Tetragonal MgZn4O5 from first principles

MgZn4O5 was derived from MgCd4O5 (I4/m) by replacing Cd by Zn.

We optimised the atoms and lattice with plane-wave r2SCAN in our DFT code, keeping the symmetry. For comparison we relaxed it with the hybrid HSE06 (our DFT code) and PBEsol (our DFT code).

Computing times, on virtual CPUs of a shared Intel Xeon server
Method | k-points | One run
r2SCAN (our DFT code) | 8×8×8 | 2.4 min on 1 CPU
PBEsol (our DFT code) | 8×8×8 | 1.8 min on 1 CPU
r2SCAN (our DFT code, second run) | 8×8×8 | 80 s on 1 CPU
HSE06 (our DFT code) | 8×8×8 | 1.8 min on 6 CPUs
HSE06 (VASP) | 5×5×5 | not given
RPA@r2SCAN (VASP) | n/a | not given
One run is the wall time to compute the 10-atom cell from scratch, at fixed geometry with those k-points, plus any analysis of its bands, orbitals and charges, which differs between methods. The RPA's time for a cell covers about twenty starts of its program, on the primitive cell and several k-meshes, which count as one run.

The crystal is tetragonal (I4/m). Its primitive cell in POSCAR format:
MgZn4O5
1.0
-2.1265 3.3659 -3.3659
-2.1265 -3.3659 3.3659
2.1265 3.3659 3.3659
O Mg Zn
5 1 4
Direct
0.5 0.5 0
0.0978 0.7031 0.8009
0.9022 0.2969 0.1991
0.2969 0.0978 0.3948
0.7031 0.9022 0.6052
0 0 0
0.1997 0.4021 0.6018
0.8003 0.5979 0.3982
0.5979 0.1997 0.7976
0.4021 0.8003 0.2024

Property | Method and value
Band gap (eV) | r2SCAN gives 2.03, HSE06 gives 3.14, PBEsol gives 1.32
Formation energy (eV/atom) | r2SCAN gives −1.821, HSE06 gives −1.690, PBEsol gives −1.644
Volume per atom (Å³) | r2SCAN gives 9.64, HSE06 gives 9.67, PBEsol gives 9.64
Bulk modulus (GPa) | PBEsol gives 180
Harmonic-mean electron mass (m_e) | r2SCAN gives 0.247, HSE06 gives 0.253, PBEsol gives 0.219

In r2SCAN the gap is indirect; the valence edge is mainly O p and Zn d; the conduction edge is mainly Zn s and O s.

The measured smallest direct gap is 4.73 eV (Lu et al., 2013; on samples of about this composition whose sites are disordered), while r2SCAN gives 3.27 eV.

At 0 K, r2SCAN finds no imaginary vibration at the zone centre. The RPA's numerical error is about 5 meV per atom in a crystal with a clear gap and 15 in one without, or at times three times that, so it doesn't resolve smaller differences. In RPA@r2SCAN (VASP), at the r2SCAN geometry, this crystal's formation energy from the elements is −1.929 eV/atom.